Crystal record: V2Ru2Co3Pt (Fmmm)

V2Ru2Co3Pt was modelled from VFePt2 (P4/mmm) by replacing Fe by Ru, then replacing 75% of the Pt by Co in an ordered pattern.

Method
We optimised the atoms and lattice with plane-wave r2SCAN, keeping the symmetry. For comparison we relaxed it with the hybrid HSE06, PBEsol and the machine-learned potential SevenNet-l3i5.

Computing times, on virtual CPUs of a shared AMD EPYC server
Method | k-points | One run
r2SCAN | 9×9×9 | 2.3 min on 1 CPU
PBEsol | 9×9×9 | 76 s on 1 CPU
r2SCAN (second run) | 9×9×9 | 65 s on 1 CPU
HSE06 | 7×7×7 | 73 s on 6 CPUs
SevenNet-l3i5 | n/a | under 1 s on 1 CPU
One run is the wall time to compute the 8-atom cell from scratch, at fixed geometry with those k-points, plus any analysis of its bands, orbitals and charges, which differs between methods.

The properties listed below are for a state with no moment on Co. HSE06 tends to make a metal's bands too wide and its moments too large, so a GGA is often nearer to measurement. The density of states is a broadened average over interpolated bands, and can be 20% or more from the value at the Fermi level itself.

Structure
The crystal is orthorhombic (Fmmm). Its primitive cell in extended XYZ format, in Å:
8
Lattice="-3.5767 3.6364 0 -3.5767 -3.6364 0 3.5767 0 3.7658" pbc="T T T"
V 0 0 0
V -3.577 0 0
Ru -1.788 -1.818 0
Ru -1.788 1.818 0
Co 0 1.818 1.883
Co 0 -1.818 1.883
Co -1.788 0 1.883
Pt 1.788 0 1.883

Properties
Property | r2SCAN | HSE06 | PBEsol | SevenNet-l3i5
Formation energy (eV/atom) | −0.124 | 0.032 | −0.215 | −0.173
Volume per atom (Å³) | 12.24 | 12.07 | 12.09 | 12.69
Bulk modulus (GPa) | n/a | n/a | 289 | 254
Density of states within 0.4 eV of E_F (states/eV per atom) | 0.84 | 0.43 | 0.95 | n/a
Shear modulus (GPa) | n/a | n/a | 167 | 82
Debye temperature from elasticity (K) | n/a | n/a | 547 | 391

It has no band gap in r2SCAN, and the states at the Fermi level are mainly Co d and Ru d. It has none in HSE06 either.

Stability
At 0 K, r2SCAN finds no imaginary vibration at the zone centre, though HSE06 finds it unstable, with imaginary vibration at the zone centre (down to 32i cm⁻¹). Its r2SCAN energy of mixing from VRuPt2 and VRuCo2 in the P4/mmm structure is +12 meV/atom.